Relaxed structures: GdAlO3

In GdAlO3, every Al atom was replaced by Ga or In. Each began in the structure of GdAlO3, and the atoms and the lattice relaxed within its symmetry.

GdAlO3 (R-3c), spin-polarized, relaxed in HSE06:
{"group": "R-3c", "cell": {"a": 5.286, "c": 12.727}, "sites": [["Al", "6b", 0, 0, 0], ["Gd", "6a", 0, 0, 0.25], ["O", "18e", 0, 0.4341, 0.25]]}

GdGaO3 (R-3c), spin-polarized, unstable to distortion according to a learned potential, relaxed in PBEsol:
{"group": "R-3c", "cell": {"a": 5.453, "c": 12.919}, "sites": [["Ga", "6b", 0, 0, 0], ["Gd", "6a", 0, 0, 0.25], ["O", "18e", 0, 0.4123, 0.25]]}

GdGaO3 (R-3c), spin-polarized, unstable to distortion according to a learned potential, relaxed in r2SCAN:
{"group": "R-3c", "cell": {"a": 5.455, "c": 12.977}, "sites": [["Ga", "6b", 0, 0, 0], ["Gd", "6a", 0, 0, 0.25], ["O", "18e", 0, 0.4153, 0.25]]}

GdGaO3 (R-3c), spin-polarized, unstable to distortion according to a learned potential, relaxed in HSE06:
{"group": "R-3c", "cell": {"a": 5.454, "c": 12.987}, "sites": [["Ga", "6b", 0, 0, 0], ["Gd", "6a", 0, 0, 0.25], ["O", "18e", 0, 0.4145, 0.25]]}

GdInO3 (R-3c), spin-polarized, unstable to distortion according to a learned potential, relaxed in r2SCAN:
{"group": "R-3c", "cell": {"a": 5.801, "c": 13.797}, "sites": [["Gd", "6a", 0, 0, 0.25], ["In", "6b", 0, 0, 0], ["O", "18e", 0, 0.3821, 0.25]]}

GdInO3 (R-3c), spin-polarized, unstable to distortion according to a learned potential, relaxed in HSE06:
{"group": "R-3c", "cell": {"a": 5.789, "c": 13.845}, "sites": [["Gd", "6a", 0, 0, 0.25], ["In", "6b", 0, 0, 0], ["O", "18e", 0, 0.3821, 0.25]]}

GdGaO3 (R-3c), held on the lattice of GdAlO3, spin-polarized, relaxed in PBEsol:
{"group": "R-3c", "cell": {"a": 5.282, "c": 12.693}, "sites": [["Ga", "6b", 0, 0, 0], ["Gd", "6a", 0, 0, 0.25], ["O", "18e", 0, 0.4178, 0.25]]}

GdGaO3 (R-3c), held on the lattice of GdAlO3, spin-polarized, relaxed in r2SCAN:
{"group": "R-3c", "cell": {"a": 5.29, "c": 12.74}, "sites": [["Ga", "6b", 0, 0, 0], ["Gd", "6a", 0, 0, 0.25], ["O", "18e", 0, 0.4205, 0.25]]}

GdGaO3 (R-3c), held on the lattice of GdAlO3, spin-polarized, relaxed in HSE06:
{"group": "R-3c", "cell": {"a": 5.286, "c": 12.727}, "sites": [["Ga", "6b", 0, 0, 0], ["Gd", "6a", 0, 0, 0.25], ["O", "18e", 0, 0.4198, 0.25]]}
